Relaxed structures: Ag5Cu4

One point defect at a time was put into Ag5Cu4: Ag vacancy (site 1 of 5); Ag vacancy (site 4 of 5). The perfect cell has 36 atoms. Its lattice was held, and the atoms relaxed.

Ag5Cu4 (I4mm), relaxed in r2SCAN:
{"group": "I4mm", "cell": {"a": 2.835, "c": 32.939}, "sites": [["Ag", "2a", 0, 0, 0.3166], ["Ag", "2a", 0, 0, 0.4455], ["Ag", "2a", 0, 0, 0.6431], ["Ag", "2a", 0, 0, 0.7521], ["Ag", "2a", 0, 0, 0.8809], ["Cu", "2a", 0, 0, 0.0004], ["Cu", "2a", 0, 0, 0.088], ["Cu", "2a", 0, 0, 0.1977], ["Cu", "2a", 0, 0, 0.5442]]}

Ag5Cu4 (started in I4mm), relaxed in PBEsol (doubtful: it relaxed to a cell whose proportions differ from the given one's by over 8%):
{"group": "Cm", "cell": {"a": 3.959, "b": 3.959, "c": 16.561, "beta": 96.86}, "sites": [["Ag", "2a", 0.0555, 0.5, 0.1113], ["Ag", "2a", 0.1194, 0, 0.2391], ["Ag", "2a", 0.1832, 0.5, 0.3664], ["Ag", "2a", 0.2471, 0, 0.4941], ["Ag", "2a", 0.3565, 0, 0.7126], ["Cu", "2a", 0.0007, 0, 0.0015], ["Cu", "2a", 0.3017, 0.5, 0.6032], ["Cu", "2a", 0.4115, 0.5, 0.8229], ["Cu", "2a", 0.4561, 0, 0.9123]]}

A neutral Ag vacancy (site 1 of 5) in Ag5Cu4 (I4mm), 36-atom cell, relaxed in r2SCAN:
35
Lattice="-5.6708 0 0 0 5.6708 0 1.4177 1.4177 -16.4693" pbc="T T T"
Cu -1.386 4.285 -16.467
Cu -2.836 2.835 -15.085
Cu 0 2.834 -15.02
Cu -2.836 5.671 -15.02
Cu 0.001 5.672 -14.952
Cu -4.218 1.453 -13.571
Cu -1.453 1.452 -13.566
Cu -4.219 4.218 -13.566
Cu -1.454 4.217 -13.57
Ag -0.001 5.669 -11.805
Ag -2.837 2.834 -11.675
Ag -0.001 2.834 -11.742
Ag -2.837 5.67 -11.742
Cu -4.288 1.383 -9.938
Cu -1.388 1.384 -9.924
Cu -4.287 4.283 -9.924
Cu -1.388 4.283 -9.93
Ag -2.83 2.841 -8.172
Ag -0.009 2.842 -8.131
Ag -2.828 5.661 -8.131
Ag -0.015 5.656 -8.089
Ag -4.251 1.42 -6.044
Ag -1.424 1.438 -6.044
Ag -4.232 4.247 -6.044
Ag -2.827 2.844 -3.957
Ag -0.003 2.842 -3.963
Ag -2.829 5.667 -3.963
Ag -0.007 5.664 -3.973
Ag -1.416 4.255 -1.857
Ag -4.252 1.418 -1.763
Ag -1.416 1.418 -1.829
Ag -4.252 4.255 -1.829
Cu -0.03 2.865 0
Cu -2.805 5.64 0
Cu -0.03 5.641 -0.001

A neutral Ag vacancy (site 1 of 5) in Ag5Cu4 (I4mm), 36-atom cell, relaxed in PBEsol (doubtful: it relaxed to a cell whose proportions differ from the given one's by over 8%):
35
Lattice="-5.599 0 0 0 5.599 0 1.3997 1.3997 -16.4425" pbc="T T T"
Cu -2.8 2.799 -15.026
Cu 0 2.799 -15.005
Cu -2.8 5.599 -15.005
Cu 0.001 5.6 -14.981
Cu -4.188 1.411 -13.527
Cu -1.411 1.411 -13.523
Cu -4.188 4.188 -13.523
Cu -1.412 4.187 -13.526
Ag -2.799 2.799 -11.681
Ag 0 2.799 -11.702
Ag -2.8 5.599 -11.702
Ag 0 5.599 -11.72
Cu -4.208 1.391 -9.897
Cu -1.392 1.391 -9.883
Cu -4.208 4.207 -9.883
Cu -1.392 4.207 -9.889
Ag -2.791 2.808 -8.096
Ag -0.008 2.807 -8.086
Ag -2.792 5.591 -8.086
Ag -0.011 5.588 -8.075
Ag -4.199 1.4 -6.024
Ag -1.401 1.405 -6.026
Ag -4.194 4.197 -6.026
Ag -2.791 2.808 -3.97
Ag -0.007 2.807 -3.972
Ag -2.792 5.592 -3.972
Ag -0.008 5.591 -3.975
Ag -1.399 1.4 -1.866
Ag -4.199 4.2 -1.866
Ag -1.4 4.199 -1.873
Ag -4.199 1.4 -1.824
Cu -2.787 2.812 -0.038
Cu -0.012 2.811 -0.04
Cu -2.788 5.587 -0.04
Cu -0.012 5.587 -0.042

A neutral Ag vacancy (site 4 of 5) in Ag5Cu4 (I4mm), 36-atom cell, relaxed in r2SCAN:
35
Lattice="-5.6708 0 0 0 5.6708 0 1.4177 1.4177 -16.4693" pbc="T T T"
Cu 1.352 1.483 -16.452
Cu -1.352 4.188 -16.452
Cu -1.352 1.484 -16.447
Cu 1.353 4.188 -16.449
Cu -2.835 5.672 -15.157
Cu -2.834 2.836 -14.992
Cu 0 5.672 -14.992
Cu 0 2.835 -14.837
Cu -4.161 1.327 -13.538
Cu -1.509 1.327 -13.535
Cu -4.162 4.344 -13.538
Cu -1.508 4.345 -13.538
Ag 0.001 2.836 -11.899
Ag -2.836 2.836 -11.696
Ag 0.001 5.671 -11.696
Ag -2.835 5.671 -11.504
Cu -4.391 1.557 -9.893
Cu -1.277 1.558 -9.894
Cu -4.393 4.113 -9.891
Cu -1.279 4.115 -9.893
Ag -2.836 5.67 -8.323
Ag -2.833 2.834 -8.17
Ag -0.001 5.673 -8.17
Ag -4.258 1.421 -6.12
Ag -1.413 1.422 -6.115
Ag -4.259 4.247 -6.124
Ag -1.415 4.249 -6.12
Ag -2.842 2.839 -3.983
Ag 0.007 2.842 -3.977
Ag 0.004 5.665 -3.983
Ag -2.846 5.66 -3.947
Ag -1.416 1.419 -1.888
Ag -4.254 1.419 -1.814
Ag -1.417 4.252 -1.814
Ag -4.254 4.252 -1.742

A neutral Ag vacancy (site 4 of 5) in Ag5Cu4 (I4mm), 36-atom cell, relaxed in PBEsol (doubtful: it relaxed to a cell whose proportions differ from the given one's by over 8%):
35
Lattice="-5.599 0 0 0 5.599 0 1.3997 1.3997 -16.4425" pbc="T T T"
Cu -2.799 5.6 -15.104
Cu -2.799 2.8 -14.98
Cu 0 5.6 -14.98
Cu 0 2.799 -14.859
Cu -4.127 1.328 -13.498
Cu -1.472 1.328 -13.495
Cu -4.127 4.271 -13.498
Cu -1.471 4.271 -13.498
Ag 0 2.8 -11.829
Ag -2.8 2.8 -11.66
Ag 0.001 5.599 -11.66
Ag -2.799 5.599 -11.509
Cu -4.312 1.514 -9.858
Cu -1.285 1.515 -9.858
Cu -4.314 4.085 -9.856
Cu -1.286 4.087 -9.858
Ag -2.8 5.598 -8.249
Ag -2.798 2.799 -8.128
Ag -0.001 5.601 -8.128
Ag -4.204 1.403 -6.095
Ag -1.395 1.405 -6.092
Ag -4.205 4.193 -6.098
Ag -1.396 4.195 -6.095
Ag -2.804 2.802 -3.987
Ag 0.005 2.804 -3.98
Ag -2.807 5.592 -3.953
Ag 0.003 5.594 -3.987
Ag -1.398 1.401 -1.902
Ag -4.2 1.401 -1.848
Ag -4.2 4.198 -1.793
Ag -1.399 4.198 -1.848
Cu -2.75 0.049 -0.018
Cu -0.049 0.049 -0.023
Cu -2.75 2.751 -0.023
Cu -0.048 2.751 -0.02
